Relaxed structures: MgCd3Zn2S6

A uniaxial stress strained MgCd3Zn2S6 along [1-100]. Positive strain is tensile. Indices refer to the conventional cell of the ordered crystal (P3m1). The atoms and the rest of the lattice relaxed, so that the only stress is the imposed one.

MgCd3Zn2S6 (P3m1), -1.5% uniaxial strain along [1-100], relaxed in PBE (GPAW):
{"group": "Cm", "cell": {"a": 6.889, "b": 4.063, "c": 20.003, "beta": 90.01}, "sites": [["Cd", "2a", 0.1714, 0.5, 0.6605], ["Cd", "2a", 0.3329, 0, 0.8367], ["Cd", "2a", 0.495, 0.5, 0.0133], ["Mg", "2a", 0.0049, 0, 0.4881], ["S", "2a", 0.0084, 0, 0.6109], ["S", "2a", 0.1685, 0.5, 0.4476], ["S", "2a", 0.1699, 0.5, 0.7875], ["S", "2a", 0.3306, 0, 0.2942], ["S", "2a", 0.332, 0, 0.9638], ["S", "2a", 0.4927, 0.5, 0.141], ["Zn", "2a", 0.1659, 0.5, 0.3299], ["Zn", "2a", 0.328, 0, 0.1764]]}

MgCd3Zn2S6 (P3m1), -0.75% uniaxial strain along [1-100], relaxed in PBE (GPAW):
{"group": "Cm", "cell": {"a": 6.941, "b": 4.049, "c": 19.976, "beta": 90.0}, "sites": [["Cd", "2a", 0.1682, 0.5, 0.3396], ["Cd", "2a", 0.3328, 0, 0.1634], ["Cd", "2a", 0.4981, 0.5, 0.9868], ["Mg", "2a", 0.0021, 0, 0.512], ["S", "2a", 0.0033, 0, 0.3889], ["S", "2a", 0.1674, 0.5, 0.5522], ["S", "2a", 0.1679, 0.5, 0.2124], ["S", "2a", 0.3323, 0, 0.7057], ["S", "2a", 0.3331, 0, 0.0361], ["S", "2a", 0.497, 0.5, 0.859], ["Zn", "2a", 0.1665, 0.5, 0.6701], ["Zn", "2a", 0.3313, 0, 0.8237]]}

MgCd3Zn2S6 (P3m1), +0.75% uniaxial strain along [1-100], relaxed in PBE (GPAW):
{"group": "Cm", "cell": {"a": 7.046, "b": 4.023, "c": 19.912, "beta": 90.0}, "sites": [["Cd", "2a", 0.1662, 0.5, 0.8362], ["Cd", "2a", 0.335, 0, 0.6601], ["Cd", "2a", 0.498, 0.5, 0.0128], ["Mg", "2a", 0.0023, 0, 0.4879], ["S", "2a", 0.0035, 0, 0.6114], ["S", "2a", 0.1655, 0.5, 0.2945], ["S", "2a", 0.1664, 0.5, 0.9641], ["S", "2a", 0.3341, 0, 0.4481], ["S", "2a", 0.3347, 0, 0.7878], ["S", "2a", 0.4969, 0.5, 0.1411], ["Zn", "2a", 0.1644, 0.5, 0.1761], ["Zn", "2a", 0.3331, 0, 0.3298]]}

MgCd3Zn2S6 (P3m1), +1.5% uniaxial strain along [1-100], relaxed in PBE (GPAW):
{"group": "Cm", "cell": {"a": 7.099, "b": 4.01, "c": 19.88, "beta": 90.02}, "sites": [["Cd", "2a", 0.1663, 0.5, 0.8361], ["Cd", "2a", 0.3379, 0, 0.6599], ["Cd", "2a", 0.4953, 0.5, 0.0126], ["Mg", "2a", 0.0048, 0, 0.4879], ["S", "2a", 0.008, 0, 0.6116], ["S", "2a", 0.1641, 0.5, 0.2947], ["S", "2a", 0.1653, 0.5, 0.9642], ["S", "2a", 0.3352, 0, 0.4483], ["S", "2a", 0.3364, 0, 0.7879], ["S", "2a", 0.4931, 0.5, 0.1412], ["Zn", "2a", 0.1613, 0.5, 0.176], ["Zn", "2a", 0.3324, 0, 0.3298]]}

MgCd3Zn2S6 (P3m1), +1.5% uniaxial strain along [1-100], other dimensions held, relaxed in PBE (GPAW):
{"group": "Cm", "cell": {"a": 7.099, "b": 4.038, "c": 19.934, "beta": 90.0}, "sites": [["Cd", "2a", 0.1664, 0.5, 0.164], ["Cd", "2a", 0.3364, 0, 0.3401], ["Cd", "2a", 0.4968, 0.5, 0.9876], ["Mg", "2a", 0.0032, 0, 0.5121], ["S", "2a", 0.0054, 0, 0.3883], ["S", "2a", 0.1649, 0.5, 0.7054], ["S", "2a", 0.1658, 0.5, 0.0359], ["S", "2a", 0.3346, 0, 0.5517], ["S", "2a", 0.3355, 0, 0.212], ["S", "2a", 0.4954, 0.5, 0.8589], ["Zn", "2a", 0.163, 0.5, 0.824], ["Zn", "2a", 0.3326, 0, 0.6702]]}
